Cd2SiF8 (C2/m)

This crystal was built from Zn2SiF8 (C2/m) by replacing Zn by Cd.

r2SCAN: meta-GGA DFT (VASP), gave the structure
DD-r2SCANH: dielectric-dependent hybrid DFT (VASP), at the r2SCAN geometry
PBEsol: plane-wave DFT (Quantum ESPRESSO), relaxed for itself

Computing times, on virtual CPUs of a shared Intel Xeon server
Method | k-points | One run
r2SCAN (VASP) | 5×5×6 | not given
r2SCAN (GPAW) | 5×5×6 | 2.9 min on 8 CPUs
PBEsol (Quantum ESPRESSO) | 5×5×6 | not given
mBJ (VASP) | 5×5×6 | not given
HLE17 (VASP) | 5×5×6 | not given
DD-r2SCANH (VASP) | 3×3×3 | not given
One run is the wall time to compute the 11-atom cell from scratch, at fixed geometry with those k-points, plus any analysis of its bands, orbitals and charges, which differs between methods. One run of DD-r2SCANH (VASP) leaves out the run for its permittivity.

DD-r2SCANH is a dielectric-dependent global hybrid on r2SCAN, whose share of exact exchange is 1/ε∞. By the cell's electronic permittivity in PBEsol, 1/ε∞ is 41.3%.

{"space_group": "C2/m (No. 12)", "abc_angstrom": [9.116, 6.893, 4.428], "angles": [90, 97.89, 90], "sites": [["F", "4i", 0.1194, 0, 0.3253], ["F", "4i", 0.5995, 0, 0.2878], ["F", "8j", 0.3917, 0.3272, 0.1348], ["Si", "2a", 0, 0, 0], ["Cd", "4i", 0.3506, 0, 0.1976]]}

Cd has 6 F at 2.25 to 2.31 Å; Si has 6 F at 1.68 to 1.71 Å.

At 0 K, the machine-learned potential PET-MAD-S 1.6+D3(BJ) finds it unstable, with imaginary vibration in a supercell of 22 atoms (down to 32i cm⁻¹).

Property | r2SCAN | DD-r2SCANH | PBEsol
Band gap (eV) | 4.66 | 9.07 | 3.81
Formation energy (eV/atom) | −2.870 | n/a | −2.598
Volume per atom (Å³) | 12.53 | n/a | 12.67
Harmonic-mean electron mass (m_e) | 0.515 | n/a | n/a

In r2SCAN the gap is indirect; the valence edge is mainly F p and Cd d; the conduction edge is mainly Cd s and F s. The hybrid HSE06 in the program VASP has no result, as it relaxes the crystal to another structure.